Relaxed structures: MgPb3I8

One point defect at a time was put into MgPb3I8: I vacancy (site 1 of 4); Pb vacancy (site 2 of 2); H interstitial. The perfect cell has 24 atoms. Its lattice was held, and the atoms relaxed.

MgPb3I8 (P2/m), relaxed in PBE+D3 (CP2K):
{"group": "P2/m", "cell": {"a": 7.135, "b": 4.473, "c": 15.808, "beta": 90.63}, "sites": [["I", "2m", 0.2381, 0, 0.4268], ["I", "2m", 0.2734, 0, 0.9165], ["I", "2n", 0.2621, 0.5, 0.6484], ["I", "2n", 0.2646, 0.5, 0.172], ["Mg", "1f", 0, 0.5, 0.5], ["Pb", "1b", 0, 0.5, 0], ["Pb", "2m", 0.0093, 0, 0.7444]]}

A neutral Pb vacancy (site 2 of 2) in MgPb3I8 (P2/m), 24-atom cell, relaxed in PBE+D3(BJ) (GPAW):
{"group": "C2/m", "cell": {"a": 13.862, "b": 8.811, "c": 16.996, "beta": 113.1}, "sites": [["I", "4i", 0.0466, 0, 0.8267], ["I", "4i", 0.0507, 0.5, 0.8279], ["I", "4i", 0.1939, 0.5, 0.6493], ["I", "4i", 0.1951, 0, 0.6487], ["I", "8j", 0.095, 0.2502, 0.4267], ["I", "8j", 0.181, 0.2499, 0.0837], ["Mg", "4i", 0.2498, 0.5, 0.499], ["Pb", "2b", 0, 0.5, 0], ["Pb", "8j", 0.1282, 0.2448, 0.246]]}

A neutral Pb vacancy (site 2 of 2) in MgPb3I8 (P2/m), 24-atom cell, relaxed in PBE+D3 (CP2K):
{"group": "C2/m", "cell": {"a": 14.269, "b": 8.946, "c": 17.272, "beta": 113.77}, "sites": [["I", "4i", 0.0473, 0, 0.8255], ["I", "4i", 0.0515, 0.5, 0.8307], ["I", "4i", 0.1977, 0, 0.6514], ["I", "4i", 0.1984, 0.5, 0.6512], ["I", "8j", 0.0946, 0.2511, 0.4268], ["I", "8j", 0.1733, 0.2467, 0.083], ["Mg", "4i", 0.25, 0.5, 0.4956], ["Pb", "2b", 0, 0.5, 0], ["Pb", "8j", 0.1253, 0.2439, 0.2471]]}

A neutral H interstitial in MgPb3I8 (P2/m), 24-atom cell, spin-polarized, relaxed in PBE+D3(BJ) (GPAW):
25
Lattice="-6.9308 4.4053 0.0589 6.9308 4.4053 -0.0589 0.1295 -4.4053 -15.6351" pbc="T T T"
Pb 0.184 2.291 -15.604
Pb 0.193 -2.115 -15.543
I 5.126 0.069 -14.383
I -1.805 0.107 -14.325
I 2.16 -2.115 -12.913
I 1.951 2.291 -12.89
H -0.603 -2.115 -12.748
Pb 0.01 0.009 -11.615
Pb 0.01 4.573 -11.615
I -1.708 2.291 -10.091
I 5.124 2.291 -10.011
I 1.735 0.066 -8.917
I 1.735 4.516 -8.917
Mg 0.094 2.291 -7.791
Mg 0.079 -2.115 -7.742
I -1.584 0.109 -6.622
I -1.584 4.472 -6.622
I 1.919 2.291 -5.507
I -5.02 2.291 -5.412
Pb 0.133 0.1 -3.951
Pb 0.133 4.482 -3.951
I -1.81 6.696 -2.65
I -1.795 2.291 -2.575
I 1.983 4.48 -1.281
I -4.948 4.507 -1.222
